Monoclinic Be2Cd2ZnHgS6 from first principles

Be2Cd2ZnHgS6 was derived from BeCdHgS3 (P3m1; itself made from CdS by substitution) by replacing 50% of the Hg by Zn in an ordered pattern.

Structure relaxed by HSE06 in our DFT code. Also run on that structure: vdW-DF-cx+U (VASP; U = 5 eV on Zn d). Relaxed separately: r2SCAN (our DFT code).

Computing times, on virtual CPUs of a shared AMD EPYC server
Method | k-points | One run
HSE06 (our DFT code) | 4×4×4 | 1.8 min on 2 CPUs
r2SCAN (our DFT code) | 6×6×6 | 3 min on 1 CPU
vdW-DF-cx+U (VASP) | 6×6×6 | not given
LAK (VASP) | 6×6×6 | not given
TASK (GPAW) | 6×6×6 | not given
DD-r2SCANH (our DFT code) | 3×3×3 | 67 s on 2 CPUs
One run is the wall time to compute the 12-atom cell from scratch, at fixed geometry with those k-points, plus any analysis of its bands, orbitals and charges, which differs between methods. One run of DD-r2SCANH (our DFT code) leaves out the run for its permittivity. Semilocal runs correct the energies, forces and stresses of HSE06 (our DFT code) for a coarse k-mesh, and a single run's time leaves them out.

Spin-orbit coupling is left out of the properties listed below, though the crystal holds Hg. The formation energy's elemental references include the S8 molecule. The HSE06 k-mesh is coarse, which can put its gap about 0.05 eV off.

The crystal is monoclinic (Cm). Its primitive cell in extended XYZ format, in Å:
12
Lattice="-3.8443 0 0 0 6.6852 -0.0042 1.9221 -3.3365 -9.6503" pbc="T T T"
Be 0 -0.018 -0.079
Be -1.922 3.348 -0.084
S -1.922 3.443 -2.156
S 0 -0.103 -2.123
S 0 4.467 -5.373
S -1.922 1.108 -5.626
S -1.922 -1.123 -9.131
S 0 2.245 -9.123
Cd -1.922 -1.176 -6.596
Cd 0 2.306 -6.623
Zn 0 4.453 -3.027
Hg -1.922 1.14 -3.159

Band gap (eV): HSE06 gives 2.37, r2SCAN gives 1.75, vdW-DF-cx+U gives 1.32
Formation energy (eV/atom): HSE06 gives −0.737, r2SCAN gives −0.773
Volume per atom (Å³): HSE06 gives 20.67, r2SCAN gives 20.61
Harmonic-mean electron mass (m_e): r2SCAN gives 0.200, vdW-DF-cx+U gives 0.171
Harmonic-mean hole mass (m_e): r2SCAN gives 0.48, vdW-DF-cx+U gives 0.41

In HSE06 the gap is direct in this ordered cell.

At 0 K, HSE06 finds no imaginary vibration at the zone centre.